Magnetic moments of Gd6Pd7Au (R-3)

The starting structure is that of Nd3Pd4 (R-3), with Nd replaced by Gd, and the Pd on one of its sites replaced by Au.

Method
VASP relaxed the atoms and the lattice in PBE+U, with PBE PAW potentials (Pd, Gd, Au), a 520 eV cutoff, Gaussian smearing of 0.1 eV, U = 6 eV on Gd f and 5×5×5 k-points along the computed cell's own vectors. The spins are collinear and spin–orbit coupling is left out, so no moment has an orbital part. An atom's moment is the part within a sphere round it, so the atoms' moments needn't add up to the cell's. In a test, a search of spin orders like the one below ended with antiparallel spins for three in four known antiferromagnets, and with parallel ones for seven in eight ferromagnets.

Computing times, on virtual CPUs of a shared Intel Xeon server
Method | k-points | Work | Runs | Total CPU time
PBE+U (VASP) | 5×5×5 | 1 cell of 14 atoms, relaxed | 6 | 110 h
A total includes any relaxation, mostly from another method's geometry, and further runs for band edges, spin states, other properties or references, whose cells and meshes can differ.

The PBE+U formation energy is against the pure elements, each relaxed by the same method, and has no fitted corrections. In a test on known compounds, such values lay typically 0.05 eV per atom from measured enthalpies, and over 0.18 in one case of ten. It doesn't show whether the crystal is stable against other compounds.

Results
Property | Method and value
Net spin moment of the 14-atom cell | PBE+U gives 43.54 μB
Formation energy | PBE+U gives −0.836 eV/atom
Volume | PBE+U gives 21.89 Å³ per atom

In PBE+U the state given has parallel spins, and no gap or one of under 0.1 eV. Its spins started with sizes of 7 μB on Gd. The crystal was first relaxed from a start with parallel spins, and one other pattern of signs was then tried at that geometry. The first state is the one given. The other had antiparallel spins that cancel, and lay 8 meV per atom of Gd above it. So small a difference leaves the true order open. The relaxation kept the symmetry of the atoms and their starting spins. Any distortions of under 0.02 Å were then averaged out.

Structure
The crystal is trigonal (R-3). Its 14-atom cell in extended XYZ format, in Å:
14
Lattice="6.7724 3.9101 1.9291 -6.7724 3.9101 1.9291 0 -7.8201 1.9291" pbc="T T T"
Pd 0 0 0
Pd -2.213 2.558 1.638
Pd -1.109 -3.196 1.638
Pd 3.322 0.638 1.638
Pd 2.213 -2.558 4.149
Pd 1.109 3.196 4.149
Pd -3.322 -0.638 4.149
Gd 0.878 2.51 1.325
Gd -2.613 -0.494 1.325
Gd 1.734 -2.016 1.325
Gd -0.878 -2.51 4.462
Gd 2.613 0.494 4.462
Gd -1.734 2.016 4.462
Au 0 0 2.894

Spin moments in μB, in the same order of atoms:
PBE+U: −0.01 −0.03 −0.03 −0.03 −0.03 −0.03 −0.03 6.94 6.94 6.94 6.94 6.94 6.94 −0.01